Crystal record: VNbS4 (Pm)

The starting structure is that of NbS2 (R3m), with 1/2 of the Nb replaced by V in one ordered arrangement.

Structure relaxed by PBE+D3(BJ) in the program VASP.

Computing times, on virtual CPUs of a shared server
Method | k-points | One run
PBE+D3(BJ) (VASP) | 7×12×7 | 2.5 min on 6 CPUs
One run is the wall time to compute the 6-atom cell from scratch, at fixed geometry with those k-points, plus any analysis of its bands, orbitals and charges, which differs between methods.

The density of states is a broadened average over interpolated bands, and can be 20% or more from the value at the Fermi level itself. The formation energy's elemental references include the S8 molecule. Bulk VNbS4 was computed with parallel spins. At its relaxed geometry under PBE+D3(BJ), one antiparallel start ends about 30 meV per magnetic atom higher, and no other order was tried.

Monoclinic, Pm (No. 6), with a = 5.588 Å, b = 3.232 Å, c = 6.098 Å, β = 107.8°
S 1a (0.743, 0, 0.258), 1a (0.571, 0, 0.743), 1b (0.267, 1/2, 0.267), 1b (0.087, 1/2, 0.733)
V 1b (0.499, 1/2, 0.001)
Nb 1a (0.001, 0, 0.002)

Property | PBE+D3(BJ)
Formation energy (eV/atom) | −1.063
Spin moment per atom (μB) | 0.23
Volume per atom (Å³) | 17.47
Density of states at E_F (states/eV per atom) | 0.61

It has no band gap in PBE+D3(BJ), and the states at the Fermi level are mainly V d and Nb d. Local-orbital LDA in the program SIESTA disagrees on the density of states at E_F, giving 0.95 states/eV per atom.